Relaxed structures: Ge3N4

Films of Ge3N4 with (0001) faces were cut to different thicknesses. Each has the bulk's composition, and bare surfaces. The in-plane lattice was held at the bulk's, and all atoms relaxed.

The (0001) surface of Ge3N4 (P63/m), 4.6 Å film, relaxed in r2SCAN (VASP):
21
Lattice="8.0513 0 0 -4.0257 6.9726 0 0 0 16.0824" pbc="T T F"
N 0 4.648 6.141
N 5.516 0.406 6.415
N 1.619 1.993 6.415
N 4.942 4.574 6.415
Ge 0.131 2.841 6.623
Ge -1.631 5.439 6.623
Ge 1.5 5.666 6.623
Ge 5.574 1.311 8.041
Ge 2.374 1.49 8.041
N 4.026 2.324 8.041
N -1.043 2.569 8.041
Ge 4.129 4.172 8.041
N 2.322 4.785 8.041
N -1.28 6.591 8.041
Ge 0.131 2.841 9.459
Ge -1.631 5.439 9.459
Ge 1.5 5.666 9.459
N 5.516 0.406 9.668
N 1.619 1.993 9.668
N 4.942 4.574 9.668
N 0 4.648 9.942

The (0001) surface of Ge3N4 (P63/m), 7.7 Å film, relaxed in r2SCAN (VASP):
35
Lattice="8.0513 0 0 -4.0257 6.9726 0 0 0 19.1645" pbc="T T F"
N 0 4.648 6.173
N 5.413 0.307 6.411
N 1.585 2.131 6.411
N 5.079 4.534 6.411
Ge 0.05 2.863 6.672
Ge -1.571 5.498 6.672
Ge 1.522 5.584 6.672
Ge 5.509 1.249 7.966
Ge 2.353 1.577 7.966
N 4.026 2.324 8.023
N -1.092 2.426 8.028
Ge 4.215 4.146 7.966
N 2.471 4.813 8.028
N -1.378 6.705 8.028
N 5.62 0.296 9.582
N 1.472 1.958 9.582
Ge -0.162 2.798 9.582
N 0 4.648 9.582
N 4.985 4.719 9.582
Ge 1.684 5.434 9.582
Ge -1.522 5.714 9.582
N 4.026 2.324 11.141
N -1.092 2.426 11.137
N 2.471 4.813 11.137
N -1.378 6.705 11.137
Ge 5.509 1.249 11.199
Ge 2.353 1.577 11.199
Ge 4.215 4.146 11.199
Ge 0.05 2.863 12.492
Ge -1.571 5.498 12.492
Ge 1.522 5.584 12.492
N 5.413 0.307 12.753
N 1.585 2.131 12.753
N 5.079 4.534 12.753
N 0 4.648 12.991
